Computed properties of Ti5SiC6 (P31m)

Ti5SiC6 was built from SiC (P63mc) by replacing 83.3% of the Si by Sn in an ordered pattern, then replacing Sn by Ti.

Method
r2SCAN: meta-GGA DFT (VASP), gave the structure
PBEsol: plane-wave DFT (GPAW), relaxed for itself
MACE-MPA-0: machine-learned potential, relaxed for itself

Computing times, on virtual CPUs of a shared server
Method | k-points | One run
r2SCAN (VASP) | 6×6×5 | not given
PBEsol (GPAW) | 6×6×5 | 2.3 min on 2 CPUs
revTPSS (VASP) | 6×6×5 | not given
MACE-MPA-0 | n/a | under 1 s on 1 CPU
One run is the wall time to compute the 12-atom cell from scratch, at fixed geometry with those k-points, plus any analysis of its bands, orbitals and charges, which differs between methods.

The cell's proportions changed by 35% as it relaxed. The density of states is a broadened average over interpolated bands, and can be 20% or more from the value at the Fermi level itself. The formation energy's elemental references include diamond-cubic C.

Structure
{"space_group": "P31m (No. 157)", "abc_angstrom": [6.129, 6.129, 4.32], "angles": [90, 90, 120], "sites": [["C", "3c", 0, 0.3149, 0.9329], ["C", "1a", 0, 0, 0.4138], ["C", "2b", 0.3333, 0.6667, 0.4338], ["Ti", "3c", 0, 0.3253, 0.4434], ["Si", "1a", 0, 0, 0.956], ["Ti", "2b", 0.3333, 0.6667, 0.9419]]}

Stability
At 0 K, MACE-MPA-0 finds no imaginary vibration in a supercell of 24 atoms.

Properties
Formation energy (eV/atom): r2SCAN gives −0.580, PBEsol gives −0.405, MACE-MPA-0 gives −0.397
Volume per atom (Å³): r2SCAN gives 11.71, PBEsol gives 11.49, MACE-MPA-0 gives 11.80
Bulk modulus (GPa): MACE-MPA-0 gives 175
Density of states within 0.4 eV of E_F (states/eV per atom): r2SCAN gives 0.08, PBEsol gives 0.12

It has no band gap in r2SCAN, and the states at the Fermi level are mainly Ti d and C p.